Relaxed structures: CuSe2

Films of CuSe2 with (010) faces were cut to different thicknesses. Each has the bulk's composition, and bare surfaces. The in-plane lattice was held at the bulk's, and all atoms relaxed.

The (010) surface of CuSe2 (Pnnm), 9.3 Å film, relaxed in PBE (GPAW):
9
Lattice="3.8186 0 0 0 5.0618 0 0 0 20.6523" pbc="T T F"
Se 0 4.017 6.39
Cu 1.909 2.68 7.302
Se 0 1.038 7.594
Se 1.909 3.568 9.706
Cu 0 0 10.326
Se 1.909 1.494 10.947
Se 0 4.023 13.059
Cu 1.909 2.382 13.351
Se 0 1.045 14.262

The (010) surface of CuSe2 (Pnnm), 15.6 Å film, relaxed in PBE (GPAW):
15
Lattice="3.8186 0 0 0 5.0618 0 0 0 26.8786" pbc="T T F"
Se 0 3.924 6.422
Cu 1.909 2.573 7.314
Se 0 0.921 7.65
Se 1.909 3.543 9.641
Cu 0 0.03 10.301
Se 1.909 1.593 10.999
Se 0 4.113 12.735
Cu 1.909 2.531 13.439
Se 0 0.949 14.143
Se 1.909 3.469 15.88
Cu 0 5.032 16.578
Se 1.909 1.519 17.238
Se 0 4.141 19.228
Cu 1.909 2.489 19.565
Se 0 1.138 20.456

The (010) surface of CuSe2 (Pnnm), 18.7 Å film, relaxed in PBE (GPAW):
18
Lattice="3.8186 0 0 0 5.0618 0 0 0 29.9918" pbc="T T F"
Se 0 3.939 6.418
Cu 1.909 2.588 7.312
Se 0 0.939 7.644
Se 1.909 3.557 9.644
Cu 0 0.037 10.301
Se 1.909 1.598 10.996
Se 0 4.117 12.736
Cu 1.909 2.528 13.418
Se 0 0.946 14.156
Se 1.909 3.477 15.836
Cu 0 5.059 16.573
Se 1.909 1.586 17.256
Se 0 4.129 18.996
Cu 1.909 2.568 19.691
Se 0 1.026 20.348
Se 1.909 3.47 22.348
Cu 0 0.057 22.68
Se 1.909 1.408 23.573
